Na3Ba3BiP2 (P-6)

Na3Ba3BiP2 was modelled from NaBaP (P-62m) by replacing 33.3% of the P by Bi in an ordered pattern.

The geometry is from PBEsol (our DFT code, 420 eV cutoff) under symmetry constraints. Single-point runs followed with the hybrid HSE03 (VASP). Values from the machine-learned potential SevenNet-l3i5 and r2SCAN (our DFT code) follow a separate relaxation.

Computing times, on virtual CPUs of a shared Intel Xeon (Granite Rapids) server
Method | k-points | One run
PBEsol (our DFT code) | 4×4×6 | 33 s on 1 CPU
r2SCAN (our DFT code) | 4×4×6 | 39 s on 1 CPU
HSE03 (VASP) | 2×2×3 | not given
SevenNet-l3i5 | n/a | under 1 s on 1 CPU
One run is the wall time to compute the 9-atom cell from scratch, at fixed geometry with those k-points, plus any analysis of its bands, orbitals and charges, which differs between methods.

Spin-orbit coupling is left out of the properties listed below, though the crystal holds Bi. The formation energy's elemental references include orthorhombic P.

Property | PBEsol | HSE03 | SevenNet-l3i5 | r2SCAN
Band gap (eV) | 0.49 | 0.93 | n/a | 0.95
Formation energy (eV/atom) | −0.780 | n/a | −0.779 | −0.947
Volume per atom (Å³) | 30.28 | n/a | 32.25 | 31.41
Bulk modulus (GPa) | 32 | n/a | 30 | 32
Harmonic-mean electron mass (m_e) | 0.208 | n/a | n/a | 0.266
Harmonic-mean hole mass (m_e) | 0.22 | n/a | n/a | 0.30
Shear modulus (GPa) | 20 | n/a | 16 | 20
Debye temperature from elasticity (K) | 221 | n/a | 200 | 223

In PBEsol the gap is direct; the valence edge is mainly Bi p; the conduction edge is mainly Ba d and Na s.

At 0 K, PBEsol finds no imaginary vibration at the zone centre. Its PBEsol energy of mixing from NaBaP and NaBaBi in the P-62m structure is +28 meV/atom.

The crystal is hexagonal (P-6). Its primitive cell in POSCAR format:
Na3Ba3BiP2
1.0
8.1186 0 0
-4.0593 7.0309 0
0 0 4.7745
Na Bi P Ba
3 1 2 3
Direct
0.2319 0.9918 0
0.76 0.7681 0
0.0082 0.24 0
0.6667 0.3333 0
0 0 0.5
0.3333 0.6667 0
0.019 0.6073 0.5
0.5883 0.981 0.5
0.3927 0.4117 0.5